Relaxed structures: TiCuAl5

In TiCuAl5, a fraction x of the Cu atoms was replaced by Ni. Every composition used one cell of 14 atoms with 2 of these sites, and the atoms and the lattice relaxed.

TiCuAl5 (Cm), relaxed in PBEsol (VASP):
{"group": "Cm", "cell": {"a": 4.895, "b": 2.786, "c": 15.962, "beta": 95.64}, "sites": [["Al", "2a", 0.1437, 0, 0.4311], ["Al", "2a", 0.2126, 0.5, 0.1346], ["Al", "2a", 0.3544, 0.5, 0.58], ["Al", "2a", 0.4284, 0, 0.2827], ["Al", "2a", 0.4991, 0.5, 0.987], ["Cu", "2a", 0.2924, 0, 0.8611], ["Ti", "2a", 0.0694, 0.5, 0.7235]]}

TiNiAl5 (Cm), relaxed in PBEsol (VASP):
{"group": "Cm", "cell": {"a": 4.898, "b": 2.806, "c": 15.548, "beta": 96.04}, "sites": [["Al", "2a", 0.1437, 0, 0.4324], ["Al", "2a", 0.2104, 0.5, 0.1311], ["Al", "2a", 0.3588, 0.5, 0.5845], ["Al", "2a", 0.4273, 0, 0.2816], ["Al", "2a", 0.4958, 0.5, 0.9798], ["Ni", "2a", 0.2885, 0, 0.8599], ["Ti", "2a", 0.0754, 0.5, 0.7307]]}
